Co2Ru2O7 (Fd-3m)

The starting structure is that of Tc2Cd2O7 (Fd-3m), with Cd replaced by Co, and Tc replaced by Ru.

VASP relaxed the atoms and the lattice in PBE+U, with PBE PAW potentials (O, Co, Ru_pv), a 520 eV cutoff, Gaussian smearing of 0.05 eV, U = 3.32 eV on Co d and 4×4×4 k-points along the computed cell's own vectors. r2SCAN was run once at that geometry, with no U, from the same starting spins. The spins are collinear and spin–orbit coupling is left out, so no moment has an orbital part. An atom's moment is the part within a sphere round it, so the atoms' moments needn't add up to the cell's. In a test, such moments on V to Ni lay typically 0.2 to 0.4 μB from measured ordered moments. In a test, a search of spin orders like the one below ended with antiparallel spins for three in four known antiferromagnets, and with parallel ones for seven in eight ferromagnets.

Computing times, on virtual CPUs of a shared Intel Xeon server
Method | k-points | Work | Runs | Total CPU time
PBE+U (VASP) | 4×4×4 | 1 cell of 22 atoms, relaxed | 9 | 13 h
r2SCAN (VASP) | 4×4×4 | 1 cell of 22 atoms, fixed geometry | 1 | 62 min
A total includes any relaxation, mostly from another method's geometry, and further runs for band edges, spin states, other properties or references, whose cells and meshes can differ.

A machine-learned potential finds that the relaxed structure, once disturbed, distorts and gains about 19 meV per atom or more. In a metal, r2SCAN tends to overstate moments. The PBE+U formation energy is against the pure elements, each relaxed by the same method but with no U on Co. It includes the fitted corrections of Wang et al. (2021) that the Materials Project uses: −0.687 eV for each O and −1.638 eV for each Co. In a test on known compounds, such values lay typically 0.05 eV per atom from measured enthalpies, and over 0.18 in one case of ten. It doesn't show whether the crystal is stable against other compounds.

The crystal is cubic (Fd-3m). Its 22-atom cell in fractional coordinates:
a, b, c = 6.988, 6.988, 6.988 Å; α, β, γ = 60°, 60°, 60°
O 0.2057 0.2057 0.7943
O 0.7943 0.7943 0.2057
O 0.2057 0.7943 0.2057
O 0.7943 0.2057 0.7943
O 0.7943 0.2057 0.2057
O 0.2057 0.7943 0.7943
O 0.0443 0.0443 0.4557
O 0.4557 0.4557 0.0443
O 0.0443 0.4557 0.0443
O 0.4557 0.0443 0.4557
O 0.4557 0.0443 0.0443
O 0.0443 0.4557 0.4557
O 0.75 0.75 0.75
O 0.5 0.5 0.5
Co 0.125 0.625 0.625
Co 0.625 0.125 0.625
Co 0.625 0.625 0.125
Co 0.625 0.625 0.625
Ru 0.625 0.125 0.125
Ru 0.125 0.625 0.125
Ru 0.125 0.125 0.625
Ru 0.125 0.125 0.125

Spin moments in μB, in the same order of atoms:
PBE+U: −0.08 −0.08 −0.08 −0.08 −0.08 −0.08 −0.08 −0.08 −0.08 −0.08 −0.08 −0.08 −0.06 −0.06 2.68 2.68 2.68 2.68 −0.80 −0.80 −0.80 −0.80
r2SCAN: 0.24 0.24 0.24 0.24 0.24 0.24 0.24 0.24 0.24 0.24 0.24 0.24 0.18 0.18 2.77 2.77 2.77 2.77 1.86 1.86 1.86 1.86

Net spin moment of the 22-atom cell: PBE+U gives 6.32 μB, r2SCAN gives 22.60 μB
Formation energy: PBE+U gives −1.277 eV/atom
Volume: PBE+U gives 10.97 Å³ per atom

In PBE+U the state given has antiparallel spins that don't cancel, and no gap or one of under 0.1 eV. Its spins started with sizes of 4 μB on Co and 2 μB on Ru. The crystal was first relaxed from a start with parallel spins, and two other patterns of signs were then tried at that geometry. The first state is the one given. The nearest other had antiparallel spins that cancel, and lay 7 meV per atom of Co or Ru above it. So small a difference leaves the true order open. The relaxation kept the symmetry of the atoms and their starting spins. Any distortions of under 0.02 Å were then averaged out. r2SCAN reached another spin state than PBE+U did.